Crystal record: Hg2InVAs4 (I-4)

Hg2InVAs4 was modelled from Cd2InVAs4 (I-4; itself made from CdSiAs2 by substitution) by replacing Cd by Hg.

Method
PBE: plane-wave DFT (VASP), gave the structure
PET-OMAD-S: machine-learned potential, relaxed for itself
r2SCAN: meta-GGA DFT (GPAW), at the PBE geometry

Computing times, on virtual CPUs of a shared server
Method | k-points | One run
PBE (VASP) | 8×8×8 | not given
r2SCAN (GPAW) | 8×8×8 | 5.8 min on 8 CPUs
PET-OMAD-S | n/a | under 1 s on 1 CPU
One run is the wall time to compute the 8-atom cell from scratch, at fixed geometry with those k-points, plus any analysis of its bands, orbitals and charges, which differs between methods.

The density of states is a broadened average over interpolated bands, and can be 20% or more from the value at the Fermi level itself.

Structure
The crystal is tetragonal (I-4). Its primitive cell in JSON:
{"lattice_angstrom": [[-3.0435, 3.0435, 5.9168], [3.0435, -3.0435, 5.9168], [3.0435, 3.0435, -5.9168]], "species": ["V", "As", "As", "As", "As", "Hg", "Hg", "In"], "fractional": [[0.25, 0.75, 0.5], [0.5894, 0.0915, 0.9521], [0.9085, 0.8607, 0.498], [0.3627, 0.4106, 0.502], [0.1393, 0.6373, 0.0479], [0.75, 0.25, 0.5], [0.0, 0.0, 0.0], [0.5, 0.5, 0.0]]}

Stability
At 0 K, PET-OMAD-S finds a vibration that is very soft or unstable. In PBE it is unstable against its elements.

Properties
Method | Formation energy (eV/atom) | Volume per atom (Å³) | Bulk modulus (GPa) | Density of states at E_F (states/eV per atom)
PBE | 0.074 | 27.40 | n/a | 0.29
PET-OMAD-S | 0.092 | 25.86 | 61 | n/a
r2SCAN | n/a | n/a | n/a | 0.19

It has no band gap in PBE, and the states at the Fermi level are mainly V d and As p.